Relaxed structures: ZnInAsSe

In ZnInAsSe, every Se atom was replaced by S or Te. Each began in the structure of ZnInAsSe, and the atoms and the lattice relaxed within its symmetry.

ZnInAsSe (R3m), relaxed in WC (SIESTA):
{"group": "R3m", "cell": {"a": 4.206, "c": 20.412}, "sites": [["As", "3a", 0, 0, 0.1194], ["In", "3a", 0, 0, 0.497], ["Se", "3a", 0, 0, 0.628], ["Zn", "3a", 0, 0, 0.9997]]}

ZnInAsS (R3m), relaxed in WC (SIESTA):
{"group": "R3m", "cell": {"a": 4.119, "c": 19.96}, "sites": [["As", "3a", 0, 0, 0.1188], ["In", "3a", 0, 0, 0.5005], ["S", "3a", 0, 0, 0.6285], ["Zn", "3a", 0, 0, 0.9964]]}

ZnInAsTe (R3m), relaxed in WC (SIESTA):
{"group": "R3m", "cell": {"a": 4.337, "c": 21.215}, "sites": [["As", "3a", 0, 0, 0.8801], ["In", "3a", 0, 0, 0.5077], ["Te", "3a", 0, 0, 0.3727], ["Zn", "3a", 0, 0, 0.9953]]}

ZnInAsTe (R3m), held on the lattice of ZnInAsSe, relaxed in HSE06 (VASP):
{"group": "R3m", "cell": {"a": 4.201, "c": 20.414}, "sites": [["As", "3a", 0, 0, 0.1204], ["In", "3a", 0, 0, 0.4923], ["Te", "3a", 0, 0, 0.6274], ["Zn", "3a", 0, 0, 0.0041]]}

ZnInAsTe (R3m), held on the lattice of ZnInAsSe, relaxed in PBEsol (Quantum ESPRESSO):
{"group": "R3m", "cell": {"a": 4.17, "c": 20.265}, "sites": [["As", "3a", 0, 0, 0.1198], ["In", "3a", 0, 0, 0.4926], ["Te", "3a", 0, 0, 0.628], ["Zn", "3a", 0, 0, 0.0038]]}

ZnInAsTe (R3m), held on the lattice of ZnInAsSe, relaxed in r2SCAN (VASP):
{"group": "R3m", "cell": {"a": 4.193, "c": 20.364}, "sites": [["As", "3a", 0, 0, 0.1199], ["In", "3a", 0, 0, 0.4923], ["Te", "3a", 0, 0, 0.6278], ["Zn", "3a", 0, 0, 0.0041]]}

ZnInAsTe (R3m), held on the lattice of ZnInAsSe, relaxed in WC (SIESTA):
{"group": "R3m", "cell": {"a": 4.206, "c": 20.412}, "sites": [["As", "3a", 0, 0, 0.1202], ["In", "3a", 0, 0, 0.4922], ["Te", "3a", 0, 0, 0.6276], ["Zn", "3a", 0, 0, 0.0042]]}
